Relaxed structures from a DFT study of Nb on Si's site in Si3N4 (P31c)

They can include metastable forms and reference structures, such as a clean host or a free molecule. Learned potentials proposed many of the starting structures, and made any amorphous part.

A periodic cell (N96NbSi71, charge -1, atomic moments summing to 1.5 μB), relaxed in r2SCAN:
168
Lattice="0 13.4278 0 11.6288 6.7139 0 -3.8763 6.7139 -11.2395" pbc="T T T"
Si 7.562 19.676 -11.231
Si 2.529 23.585 -11.236
N -2.795 8.899 -11.053
N 1.26 11.325 -11.017
N 5.305 13.392 -11.044
N -2.432 13.543 -10.966
N 1.21 15.567 -11.025
N -2.616 18.008 -11.027
N 5.046 18.097 -11.008
N 1.425 20.124 -11.021
N 5.071 22.279 -11.024
N 2.726 9.351 -9.702
N -1.652 11.125 -9.712
N 2.858 13.131 -9.708
N -1.145 16.061 -9.716
N 2.173 17.831 -9.703
N -1.024 19.838 -9.711
N 6.727 19.845 -9.703
N 6.066 24.54 -9.714
Si 1.328 12.314 -9.594
Si -1.62 12.871 -9.596
Si 6.126 12.854 -9.607
N 0.014 13.437 -9.584
N 7.768 13.398 -9.605
Si 0.321 15.138 -9.597
Si -2.549 19.006 -9.609
Si 5.182 19.015 -9.613
Si 2.25 19.567 -9.595
N 3.867 20.162 -9.568
Si 4.188 21.847 -9.592
Si 8.055 15.1 -9.537
N 6.623 15.948 -9.406
N 0.021 8.953 -8.755
N 3.864 15.672 -8.711
N 7.751 22.379 -8.749
Si -2.305 16.315 -8.453
Si -0.222 7.267 -8.427
Si 1.583 9.611 -8.431
Si -1.326 9.988 -8.439
Si 3.661 13.982 -8.423
Si 2.519 16.71 -8.423
Si 7.529 20.691 -8.431
Si 6.402 23.416 -8.435
Si 5.423 16.329 -8.332
N -2.557 8.793 -8.215
N 1.212 11.297 -8.209
N -2.457 13.444 -8.209
N 5.295 13.434 -8.207
N 1.24 15.549 -8.206
N -2.664 18.001 -8.221
N 5.075 18.026 -8.189
N 1.418 20.16 -8.208
N 5.122 22.264 -8.209
N -1.019 7.014 -6.889
N 2.182 9.029 -6.898
N -1.158 10.805 -6.906
N 6.592 10.81 -6.903
N 2.841 13.726 -6.895
N -1.688 15.741 -6.928
N 2.707 17.534 -6.891
N 6.722 20.447 -6.901
Si 2.24 7.294 -6.786
Si 0.311 11.73 -6.788
Si 8.061 11.736 -6.806
N -0.004 13.43 -6.781
N 7.747 13.437 -6.801
Si -1.635 14.007 -6.793
Si 6.109 14.008 -6.777
Si 9.081 14.541 -6.784
Si 1.315 14.553 -6.786
N 5.971 15.73 -6.784
Si 4.18 18.452 -6.779
N 3.87 20.152 -6.769
Si 5.192 21.266 -6.79
N 0.009 17.911 -5.953
N 3.869 11.187 -5.937
N 7.74 17.885 -5.927
Si -1.347 16.883 -5.675
Si -0.215 6.162 -5.614
Si 2.521 10.155 -5.625
Si 5.445 10.54 -5.625
Si 3.648 12.872 -5.617
Si 6.378 16.866 -5.576
Si 1.57 17.248 -5.618
Si 9.32 17.233 -5.637
Si 7.518 19.577 -5.63
N 1.423 6.697 -5.391
N 5.081 8.852 -5.407
N 1.245 11.317 -5.404
N 9.004 11.327 -5.431
N 5.294 13.382 -5.398
N 1.21 15.561 -5.399
N 8.953 15.551 -5.404
N 5.099 18.026 -5.388
N 9.165 20.103 -5.42
N -1.179 16.044 -4.179
N -1.025 6.397 -4.08
N 2.715 9.328 -4.101
N 6.053 11.11 -4.091
N 2.836 13.12 -4.085
N 6.6 16.051 -4.054
N 2.176 17.825 -4.08
N 9.969 17.79 -4.122
N 6.695 19.826 -4.113
Si 2.239 6.132 -3.964
N 3.865 6.712 -3.968
Si 4.186 8.411 -3.985
Si 1.302 12.308 -3.978
Si 9.067 12.293 -3.985
Si 6.116 12.841 -3.972
N -0.026 13.422 -3.974
N 7.748 13.419 -3.986
Si 0.282 15.13 -3.986
Si 8.062 15.121 -3.976
Si 5.178 19.018 -3.979
Si 9.979 19.518 -4.005
N 7.693 8.907 -3.231
N 0.01 8.942 -3.136
N 3.881 15.66 -3.14
Si 9.261 9.558 -2.938
Si 7.518 7.222 -2.835
Si -0.217 7.26 -2.803
Si 1.578 9.598 -2.824
Si 6.389 9.967 -2.829
Si 3.645 13.98 -2.809
Si 5.446 16.319 -2.796
Si 2.528 16.688 -2.815
Si 10.285 16.684 -2.825
N 1.43 6.74 -2.574
N 5.098 8.825 -2.592
N 1.211 11.28 -2.605
N 8.936 11.251 -2.627
N 5.288 13.447 -2.588
N 1.238 15.535 -2.607
N 9 15.539 -2.601
N 5.101 18.01 -2.591
N 9.094 19.968 -2.621
N 9.901 8.807 -1.592
N 2.785 4.042 -1.277
N 6.722 7.022 -1.286
Si 9.979 7.179 -1.261
N 2.212 9.039 -1.299
N 6.593 10.785 -1.3
N 2.838 13.758 -1.267
N 10.605 13.784 -1.272
N 6.048 15.742 -1.264
N 10.477 17.497 -1.285
Si 4.213 5.011 -1.169
N 3.882 6.709 -1.159
Si 2.259 7.311 -1.154
Si 5.193 7.837 -1.17
Si 0.327 11.692 -1.171
Si 8.075 11.71 -1.166
N 0.004 13.376 -1.18
N 7.745 13.432 -1.202
Si 6.125 14.005 -1.17
Si 1.277 14.544 -1.177
Si 9.056 14.552 -1.171
N 0.202 4.675 -0.439
N 3.888 11.2 -0.325
N 7.753 17.903 -0.318
Nb 10.479 9.97 -0.059
Si 1.618 3.864 -0.013
Si 7.534 6.165 -0.007
Si 2.548 10.155 -0.015
Si 5.461 10.54 -0.01
Si 3.658 12.886 -0.004
Si 9.325 17.249 -0.005

A periodic cell (N96NbSi71, charge -3), relaxed in r2SCAN:
168
Lattice="0 13.4278 0 11.6288 6.7139 0 -3.8763 6.7139 -11.2395" pbc="T T T"
Si -2.308 10.538 -11.216
Si 1.608 17.247 -11.235
Si 7.54 19.647 -11.217
Si 5.457 24.039 -11.202
N -2.725 8.847 -11.071
N 5.298 13.238 -11.143
N 1.237 11.308 -11.017
N -2.443 13.518 -10.979
N 1.221 15.557 -11.027
Nb 6.544 16.71 -10.95
N -2.583 17.972 -11.043
N 5.071 18.167 -11.015
N 1.442 20.115 -11.03
N 5.078 22.314 -11.016
N 2.701 9.34 -9.702
N -1.632 11.132 -9.712
N 2.85 13.127 -9.72
N -1.135 16.042 -9.712
N 2.184 17.833 -9.694
N -0.95 19.769 -9.703
N 6.717 19.86 -9.688
N 6.091 24.614 -9.707
Si 1.331 12.309 -9.6
Si -1.619 12.868 -9.602
Si 6.183 13.157 -9.609
N 7.927 13.345 -9.617
N 0.017 13.436 -9.587
Si 0.34 15.134 -9.589
Si 8.015 15.131 -9.564
Si -2.485 18.95 -9.604
Si 5.173 19.01 -9.559
Si 2.262 19.572 -9.588
N 3.865 20.189 -9.559
Si 4.19 21.866 -9.594
N 6.302 14.991 -9.549
N -0.006 8.943 -8.743
N 3.881 15.671 -8.721
N 7.751 22.394 -8.739
Si 5.564 16.346 -8.631
Si 6.394 23.472 -8.469
Si -0.216 7.249 -8.43
Si 1.56 9.604 -8.432
Si -1.361 9.985 -8.44
Si 3.673 13.979 -8.417
Si -2.296 16.298 -8.435
Si 2.565 16.703 -8.411
Si 7.525 20.711 -8.431
N -2.61 8.825 -8.204
N 1.205 11.292 -8.213
N -2.456 13.454 -8.217
N 1.244 15.558 -8.199
N -2.61 17.974 -8.191
N 4.979 18.06 -8.16
N 1.428 20.169 -8.197
N 5.121 22.286 -8.209
N 5.21 13.271 -8.113
N -1.032 7.005 -6.897
N 2.17 9.04 -6.893
N -1.164 10.807 -6.906
N 6.612 10.791 -6.894
N 2.819 13.726 -6.891
N -1.685 15.725 -6.9
N 6.055 15.765 -6.934
N 2.678 17.534 -6.866
N 6.72 20.462 -6.897
Si 2.237 7.306 -6.772
Si 0.308 11.724 -6.792
Si 8.065 11.731 -6.813
N -0.009 13.423 -6.789
N 7.731 13.425 -6.799
Si -1.637 13.996 -6.795
Si 6.086 14.032 -6.826
Si 9.053 14.535 -6.807
Si 1.308 14.553 -6.79
Si 4.149 18.457 -6.762
Si 5.187 21.281 -6.795
N 3.858 20.177 -6.727
N 3.881 11.19 -5.923
N -0.016 17.901 -5.918
N 7.734 17.891 -5.928
Si 6.363 16.851 -5.658
Si -0.235 6.159 -5.612
Si 2.529 10.163 -5.624
Si 5.461 10.542 -5.63
Si 3.659 12.884 -5.633
Si -1.369 16.863 -5.627
Si 1.549 17.242 -5.606
Si 9.309 17.228 -5.641
Si 7.511 19.578 -5.635
N 1.407 6.694 -5.388
N 5.085 8.857 -5.398
N 1.24 11.309 -5.407
N 8.993 11.321 -5.416
N 5.289 13.435 -5.391
N 8.96 15.544 -5.412
N 1.184 15.557 -5.399
N 5.094 18.021 -5.386
N 9.163 20.092 -5.429
N -1.186 2.607 -4.111
N -1.036 6.4 -4.076
N 2.715 9.325 -4.101
N 6.057 11.114 -4.089
N 2.842 13.113 -4.091
N 6.583 16.046 -4.096
N 2.162 17.821 -4.068
N 9.962 17.787 -4.123
N 6.693 19.834 -4.113
Si 2.232 6.128 -3.965
N 3.862 6.71 -3.956
Si 4.189 8.411 -3.98
Si 1.308 12.301 -3.982
Si 9.056 12.291 -3.98
Si 6.114 12.852 -3.99
N -0.024 13.409 -3.992
N 7.746 13.424 -3.985
Si 0.279 15.116 -3.981
Si 8.057 15.126 -3.991
Si 5.178 19.011 -3.979
Si 9.981 19.516 -4.015
N 7.723 8.924 -3.177
N 0.005 8.939 -3.135
N 3.866 15.657 -3.136
Si 7.52 7.236 -2.833
Si -0.231 7.259 -2.796
Si 1.575 9.593 -2.823
Si 9.301 9.565 -2.807
Si 6.407 9.98 -2.817
Si 3.648 13.969 -2.813
Si 5.439 16.311 -2.821
Si 2.51 16.681 -2.798
Si 10.28 16.69 -2.814
N 9.115 20.031 -2.655
N 1.416 6.731 -2.578
N 5.111 8.829 -2.591
N 1.215 11.274 -2.606
N 8.942 11.27 -2.613
N 5.291 13.44 -2.597
N 1.241 15.507 -2.614
N 8.991 15.546 -2.608
N 5.082 17.999 -2.593
N 9.885 8.852 -1.4
N 2.741 4.053 -1.266
N 6.71 6.998 -1.298
Si 9.971 7.19 -1.252
N 2.221 9.021 -1.306
N 6.611 10.802 -1.286
N 2.85 13.715 -1.278
N 10.602 13.782 -1.262
N 6.03 15.736 -1.279
N 10.479 17.496 -1.284
Si 4.188 4.994 -1.165
N 3.875 6.7 -1.159
Si 2.251 7.294 -1.159
Si 5.195 7.825 -1.173
Si 0.327 11.688 -1.159
Si 8.09 11.746 -1.169
N 0 13.37 -1.203
N 7.748 13.46 -1.207
Si 6.124 14.006 -1.181
Si 1.288 14.516 -1.181
Si 9.06 14.583 -1.156
N 0.133 4.62 -0.386
N 3.913 11.172 -0.341
N 7.719 17.867 -0.336
Si 7.526 6.124 -0.019
Si 2.57 10.13 -0.02
Si 3.683 12.857 -0.011
Si 6.386 16.854 0

A periodic cell (N96NbSi71, charge -2, atomic moments summing to 0.8 μB), relaxed in r2SCAN:
168
Lattice="0 13.4278 0 11.6288 6.7139 0 -3.8763 6.7139 -11.2395" pbc="T T T"
Si 7.563 19.636 -11.233
Si 2.53 23.58 -11.229
N -2.672 8.904 -11.05
N 1.262 11.323 -11.011
N 5.288 13.382 -11.003
N -2.435 13.535 -10.964
N 1.211 15.567 -11.018
N -2.617 18.003 -11.033
N 5.074 18.038 -11.012
N 1.431 20.115 -11.02
N 5.073 22.275 -11.026
N 2.727 9.342 -9.696
N -1.636 11.136 -9.707
N 2.853 13.129 -9.705
N -1.148 16.058 -9.716
N 2.167 17.827 -9.696
N -1.023 19.824 -9.715
N 6.729 19.822 -9.701
N 6.05 24.526 -9.704
Si 1.325 12.315 -9.589
Si 6.112 12.841 -9.587
Si -1.621 12.873 -9.587
N 0.014 13.441 -9.579
N 7.753 13.369 -9.589
Si 0.32 15.139 -9.593
Si 7.975 15.09 -9.635
Si -2.557 19.004 -9.614
Si 5.185 18.979 -9.626
Si 2.253 19.562 -9.592
N 3.874 20.148 -9.575
Si 4.191 21.834 -9.595
N 6.654 16.057 -9.296
N 0.02 8.953 -8.759
N 3.859 15.672 -8.689
N 7.746 22.366 -8.746
Si -1.352 9.967 -8.453
Si -2.311 16.308 -8.455
Si -0.233 7.271 -8.436
Si 1.577 9.611 -8.431
Si 3.657 13.98 -8.42
Si 2.516 16.711 -8.413
Si 7.525 20.674 -8.428
Si 6.398 23.405 -8.434
N -2.568 8.759 -8.27
Si 5.409 16.351 -8.291
N 1.214 11.297 -8.206
N -2.458 13.439 -8.194
N 5.285 13.426 -8.186
N 1.233 15.551 -8.198
N -2.666 17.992 -8.224
N 5.038 18.04 -8.172
N 1.415 20.165 -8.209
N 5.12 22.252 -8.207
N -1.025 7.016 -6.895
N 2.174 9.033 -6.895
N -1.168 10.793 -6.911
N 6.589 10.804 -6.903
N 2.834 13.722 -6.892
N -1.691 15.737 -6.931
N 2.698 17.538 -6.88
N 6.721 20.446 -6.889
Si 2.232 7.3 -6.784
Si 0.3 11.722 -6.79
Si 8.055 11.738 -6.815
N -0.009 13.425 -6.779
N 7.736 13.438 -6.797
Si -1.64 14.003 -6.774
Si 6.1 14.013 -6.767
Si 1.309 14.549 -6.781
Si 9.066 14.55 -6.821
Si 4.166 18.464 -6.762
N 3.86 20.162 -6.758
Si 5.19 21.263 -6.783
N 5.929 15.729 -6.742
N 0.007 17.918 -5.961
N 3.865 11.184 -5.938
N 7.734 17.891 -5.92
Si -1.348 16.889 -5.686
Si -0.221 6.169 -5.619
Si 2.514 10.157 -5.623
Si 5.442 10.54 -5.624
Si 3.643 12.869 -5.616
Si 6.372 16.874 -5.563
Si 1.561 17.248 -5.613
Si 9.316 17.24 -5.631
Si 7.523 19.583 -5.611
N 1.418 6.701 -5.389
N 5.078 8.852 -5.402
N 1.237 11.317 -5.404
N 9.003 11.335 -5.442
N 5.288 13.374 -5.391
N 1.202 15.562 -5.398
N 8.947 15.554 -5.422
N 5.099 18.043 -5.376
N 9.168 20.104 -5.393
N -1.184 16.055 -4.192
N -1.028 6.404 -4.085
N 2.712 9.325 -4.103
N 6.045 11.111 -4.091
N 2.839 13.119 -4.083
N 2.175 17.829 -4.081
N 9.96 17.797 -4.109
N 6.716 19.826 -4.087
Si 2.242 6.135 -3.965
N 3.87 6.713 -3.96
Si 4.184 8.412 -3.978
Si 1.299 12.311 -3.976
Si 9.056 12.312 -4.001
Si 6.117 12.84 -3.972
N -0.023 13.426 -3.977
N 7.741 13.435 -3.999
Si 0.274 15.134 -3.979
Si 8.066 15.13 -3.984
N 6.609 16.066 -4.04
Si 5.195 19.029 -3.964
Si 9.972 19.535 -3.944
N 7.673 8.911 -3.268
N 0.007 8.939 -3.135
N 3.889 15.666 -3.145
Si 9.229 9.595 -2.98
Si 7.564 7.229 -2.807
Si -0.22 7.257 -2.8
Si 1.575 9.593 -2.824
Si 6.385 9.967 -2.83
Si 3.656 13.982 -2.813
Si 5.454 16.321 -2.787
Si 2.534 16.691 -2.817
Si 10.284 16.686 -2.817
N 8.899 11.278 -2.659
N 1.429 6.739 -2.577
N 5.087 8.835 -2.584
N 1.213 11.272 -2.608
N 5.297 13.446 -2.59
N 1.246 15.538 -2.611
N 9.005 15.53 -2.602
N 5.12 18.014 -2.582
N 9.141 20.022 -2.548
N 9.827 8.901 -1.62
N 2.805 4.06 -1.293
N 6.725 7.032 -1.277
N 2.209 9.035 -1.297
N 6.595 10.78 -1.297
N 2.863 13.751 -1.276
N 10.608 13.767 -1.269
N 6.05 15.735 -1.256
N 10.483 17.492 -1.277
Si 4.225 5.019 -1.168
N 3.885 6.714 -1.155
Si 2.256 7.306 -1.151
Si 5.197 7.843 -1.167
Si 0.326 11.706 -1.178
Si 8.094 11.689 -1.156
N 0.047 13.384 -1.198
N 7.752 13.419 -1.194
Si 6.132 13.996 -1.168
Si 9.061 14.54 -1.17
Si 1.309 14.552 -1.169
Si 10.068 7.344 -1.097
N 0.226 4.643 -0.44
N 3.89 11.192 -0.325
N 7.748 17.897 -0.319
Si 1.655 3.862 -0.015
Si 7.539 6.163 -0.007
Nb 10.572 9.859 -0.031
Si 2.545 10.153 -0.015
Si 5.465 10.538 -0.007
Si 3.664 12.879 -0.006
Si 9.323 17.25 -0.006

A periodic cell (N96NbSi71, atomic moments summing to 0.8 μB), relaxed in r2SCAN:
168
Lattice="0 13.4278 0 11.6288 6.7139 0 -3.8763 6.7139 -11.2395" pbc="T T T"
Si 7.571 19.703 -11.234
N -2.819 8.903 -11.064
N 1.255 11.318 -11.022
N 5.306 13.377 -11.043
N -2.424 13.522 -10.98
N 1.213 15.565 -11.027
N -2.618 18.006 -11.025
N 5.057 18.121 -11.011
N 1.422 20.123 -11.022
N 5.073 22.276 -11.024
N 2.718 9.346 -9.706
N -1.669 11.12 -9.714
N 2.857 13.122 -9.709
N -1.145 16.053 -9.715
N 2.189 17.83 -9.711
N -1.03 19.84 -9.712
N 6.732 19.842 -9.706
N 6.067 24.533 -9.714
Si 1.326 12.307 -9.598
Si 6.125 12.841 -9.605
Si -1.616 12.867 -9.595
N 0.014 13.431 -9.589
N 7.766 13.398 -9.601
Si 0.322 15.133 -9.6
Si -2.549 18.999 -9.604
Si 5.183 19.044 -9.578
Si 2.245 19.567 -9.597
N 3.865 20.165 -9.568
Si 4.184 21.855 -9.592
Si 8.071 15.092 -9.546
N 6.586 15.925 -9.522
N 0.009 8.949 -8.755
N 3.859 15.664 -8.726
N 7.755 22.377 -8.748
Si -0.223 7.263 -8.429
Si 1.576 9.606 -8.432
Si -1.332 9.989 -8.433
Si 3.655 13.973 -8.426
Si -2.3 16.312 -8.447
Si 5.415 16.305 -8.358
Si 2.514 16.704 -8.428
Si 7.538 20.692 -8.427
Si 6.404 23.411 -8.434
N -2.587 8.808 -8.211
N 1.207 11.292 -8.213
N -2.452 13.442 -8.211
N 5.297 13.439 -8.214
N 1.238 15.545 -8.208
N -2.662 17.997 -8.215
N 5.084 18.009 -8.198
N 1.416 20.157 -8.21
N 5.122 22.259 -8.211
N -1.022 7.012 -6.893
N 2.184 9.024 -6.902
N -1.159 10.804 -6.903
N 6.594 10.805 -6.902
N 2.844 13.722 -6.897
N -1.686 15.738 -6.919
N 2.711 17.527 -6.898
N 6.722 20.441 -6.906
Si 2.241 7.289 -6.787
Si 0.313 11.726 -6.788
Si 8.064 11.725 -6.797
N -0.002 13.426 -6.783
N 7.751 13.427 -6.794
Si -1.632 14.005 -6.794
Si 6.115 13.996 -6.781
Si 1.316 14.547 -6.789
Si 9.078 14.537 -6.781
N 6.013 15.726 -6.83
Si 4.183 18.442 -6.781
N 3.873 20.143 -6.777
Si 5.193 21.262 -6.79
N 3.873 11.183 -5.937
N 0.006 17.904 -5.946
N 7.743 17.885 -5.931
Si -1.347 16.872 -5.658
Si -0.217 6.158 -5.617
Si 2.524 10.15 -5.628
Si 5.447 10.534 -5.625
Si 3.65 12.868 -5.618
Si 6.387 16.858 -5.592
Si 1.571 17.246 -5.622
Si 9.32 17.232 -5.635
Si 7.522 19.576 -5.634
N 1.422 6.692 -5.396
N 5.085 8.846 -5.407
N 1.246 11.311 -5.406
N 9.002 11.315 -5.416
N 5.296 13.384 -5.4
N 8.954 15.549 -5.405
N 1.211 15.558 -5.403
N 5.107 18.016 -5.396
N 9.168 20.103 -5.421
N -1.175 16.034 -4.152
N -1.024 6.394 -4.08
N 2.718 9.324 -4.103
N 6.058 11.104 -4.09
N 2.839 13.116 -4.087
N 6.595 16.039 -4.068
N 2.179 17.823 -4.086
N 9.965 17.795 -4.119
N 6.701 19.823 -4.114
Si 2.242 6.13 -3.97
N 3.869 6.707 -3.974
Si 4.187 8.406 -3.986
Si 1.306 12.302 -3.981
Si 9.073 12.289 -3.98
Si 6.117 12.836 -3.974
N -0.019 13.418 -3.975
N 7.751 13.411 -3.979
Si 0.293 15.123 -3.991
Si 8.062 15.115 -3.979
Si 5.181 19.012 -3.985
Si 9.987 19.522 -4.011
N 7.71 8.909 -3.199
N 0.01 8.942 -3.137
N 3.877 15.656 -3.14
Si 9.277 9.549 -2.905
Si 7.515 7.221 -2.833
Si -0.216 7.262 -2.81
Si 1.581 9.596 -2.826
Si 6.39 9.963 -2.827
Si 3.647 13.975 -2.812
Si 5.444 16.314 -2.806
Si 2.528 16.686 -2.823
Si 10.285 16.685 -2.826
N 1.429 6.736 -2.58
N 5.105 8.82 -2.594
N 8.962 11.25 -2.604
N 1.215 11.278 -2.603
N 5.288 13.442 -2.59
N 1.235 15.536 -2.606
N 8.998 15.541 -2.604
N 5.096 18.004 -2.597
N 9.109 20 -2.627
N 9.915 8.823 -1.507
N 2.767 4.052 -1.283
N 6.723 7.014 -1.286
Si 9.98 7.156 -1.254
N 2.212 9.038 -1.299
N 6.595 10.787 -1.295
N 2.836 13.757 -1.268
N 10.603 13.78 -1.274
N 6.049 15.741 -1.272
N 10.475 17.498 -1.286
Si 4.211 5.008 -1.174
N 3.883 6.705 -1.165
Si 2.265 7.31 -1.167
Si 5.195 7.833 -1.17
Si 0.329 11.687 -1.172
Si 8.052 11.728 -1.189
N 0.004 13.374 -1.178
N 7.742 13.437 -1.197
Si 6.116 14.009 -1.172
Si 1.279 14.54 -1.185
Si 9.056 14.559 -1.175
N 0.179 4.67 -0.446
N 3.885 11.198 -0.321
N 7.753 17.897 -0.321
Nb 10.401 10.093 -0.062
Si 1.622 3.858 -0.013
Si 7.53 6.155 -0.007
Si 2.545 10.15 -0.011
Si 5.456 10.538 -0.008
Si 3.655 12.884 -0.004
Si 6.403 16.867 -0.001
Si 9.325 17.245 -0.007

A periodic cell (N96NbSi71, charge -4, atomic moments summing to 0.7 μB), relaxed in r2SCAN:
168
Lattice="0 13.4278 0 11.6288 6.7139 0 -3.8763 6.7139 -11.2395" pbc="T T T"
Si -2.318 10.539 -11.223
Si 1.611 17.244 -11.237
Si 7.54 19.641 -11.216
Si 2.517 23.565 -11.235
Si 5.46 24.033 -11.198
N -2.714 8.845 -11.07
N 5.307 13.246 -11.139
N 1.244 11.306 -11.014
N -2.438 13.532 -10.969
N 1.221 15.555 -11.026
N -2.58 17.97 -11.045
N 5.069 18.162 -11.045
N 1.447 20.11 -11.027
N 5.076 22.311 -11.017
Nb 6.607 16.645 -10.918
N 2.712 9.334 -9.699
N -1.622 11.127 -9.715
N 2.852 13.124 -9.719
N -1.132 16.044 -9.712
N 2.176 17.825 -9.691
N -0.943 19.764 -9.701
N 6.721 19.879 -9.695
N 6.091 24.604 -9.702
Si 1.333 12.31 -9.598
Si -1.619 12.862 -9.602
Si 6.179 13.156 -9.587
N 7.928 13.345 -9.631
N 0.018 13.434 -9.583
Si 0.341 15.132 -9.587
Si -2.486 18.956 -9.609
Si 5.212 18.959 -9.588
Si 2.281 19.563 -9.589
N 3.883 20.17 -9.565
Si 4.199 21.844 -9.595
Si 7.986 15.155 -9.532
N 6.279 14.94 -9.45
N 0.002 8.94 -8.742
N 3.879 15.66 -8.699
N 7.754 22.391 -8.737
Si 5.583 16.358 -8.644
Si 6.396 23.464 -8.465
Si -0.214 7.247 -8.427
Si 1.567 9.601 -8.433
Si -1.361 9.978 -8.442
Si 3.679 13.973 -8.408
Si -2.296 16.299 -8.438
Si 2.574 16.7 -8.406
Si 7.526 20.705 -8.435
N -2.588 8.803 -8.192
N 1.212 11.29 -8.211
N -2.454 13.45 -8.214
N 1.242 15.558 -8.196
N -2.61 17.975 -8.197
N 4.952 18.061 -8.165
N 1.434 20.167 -8.201
N 5.123 22.281 -8.207
N 5.191 13.221 -8.079
N -1.024 6.998 -6.889
N 2.17 9.037 -6.891
N -1.162 10.803 -6.905
N 6.613 10.786 -6.891
N 2.81 13.718 -6.886
N -1.684 15.723 -6.904
N 6.037 15.76 -6.903
N 2.671 17.533 -6.858
N 6.723 20.458 -6.896
Si 2.239 7.302 -6.773
Si 0.309 11.721 -6.793
Si 8.064 11.732 -6.82
N -0.009 13.42 -6.787
N 7.73 13.424 -6.801
Si -1.638 13.993 -6.794
Si 6.08 14.035 -6.828
Si 9.059 14.528 -6.799
Si 1.306 14.552 -6.789
Si 4.144 18.454 -6.765
Si 5.189 21.274 -6.796
N 3.857 20.176 -6.721
N 3.878 11.187 -5.921
N -0.013 17.899 -5.919
N 7.734 17.887 -5.919
Si -0.23 6.155 -5.607
Si 2.528 10.16 -5.623
Si 5.458 10.54 -5.63
Si 3.661 12.883 -5.634
Si 6.356 16.849 -5.65
Si -1.369 16.866 -5.637
Si 1.548 17.237 -5.601
Si 9.31 17.224 -5.641
Si 7.51 19.573 -5.634
N 1.41 6.693 -5.386
N 5.086 8.854 -5.401
N 1.241 11.307 -5.405
N 8.995 11.325 -5.425
N 5.288 13.433 -5.383
N 8.964 15.54 -5.405
N 1.183 15.552 -5.396
N 5.09 18.024 -5.384
N 9.161 20.091 -5.426
N -1.189 2.608 -4.128
N -1.035 6.398 -4.074
N 2.715 9.322 -4.102
N 6.054 11.117 -4.091
N 2.841 13.11 -4.09
N 6.587 16.051 -4.085
N 2.161 17.818 -4.064
N 9.966 17.785 -4.124
N 6.692 19.832 -4.111
Si 2.233 6.125 -3.962
N 3.862 6.707 -3.953
Si 4.19 8.407 -3.983
Si 1.307 12.3 -3.979
Si 9.053 12.291 -3.985
Si 6.114 12.855 -3.987
N -0.024 13.408 -3.993
N 7.746 13.426 -3.992
Si 0.273 15.118 -3.978
Si 8.057 15.128 -3.985
Si 5.179 19.009 -3.978
Si 9.979 19.515 -4.011
N 7.713 8.921 -3.198
N 0.007 8.939 -3.138
N 3.87 15.655 -3.135
Si 7.523 7.236 -2.833
Si -0.228 7.258 -2.793
Si 1.576 9.59 -2.823
Si 9.292 9.566 -2.827
Si 6.401 9.977 -2.823
Si 3.647 13.967 -2.812
Si 5.441 16.314 -2.815
Si 2.513 16.678 -2.794
Si 10.281 16.688 -2.815
N 1.42 6.733 -2.577
N 5.106 8.824 -2.592
N 1.213 11.271 -2.605
N 8.922 11.265 -2.631
N 5.291 13.442 -2.593
N 1.245 15.504 -2.616
N 8.994 15.545 -2.605
N 5.087 18.001 -2.589
N 9.11 20.018 -2.649
N 9.885 8.859 -1.444
N 2.753 4.047 -1.267
N 6.713 7 -1.296
Si 9.975 7.21 -1.251
N 2.225 9.02 -1.309
N 6.599 10.798 -1.299
N 2.852 13.711 -1.277
N 10.607 13.793 -1.263
N 6.029 15.736 -1.275
N 10.48 17.493 -1.283
Si 4.19 4.992 -1.161
N 3.878 6.698 -1.157
Si 2.251 7.292 -1.152
Si 5.196 7.824 -1.172
Si 0.325 11.691 -1.157
Si 8.087 11.737 -1.169
N 0.002 13.37 -1.21
N 7.746 13.459 -1.219
Si 6.127 14.004 -1.178
Si 1.289 14.519 -1.173
Si 9.06 14.575 -1.155
N 0.151 4.642 -0.405
N 3.914 11.17 -0.342
N 7.724 17.87 -0.33
Si 7.536 6.131 -0.015
Si 2.573 10.129 -0.021
Si 3.689 12.855 -0.01
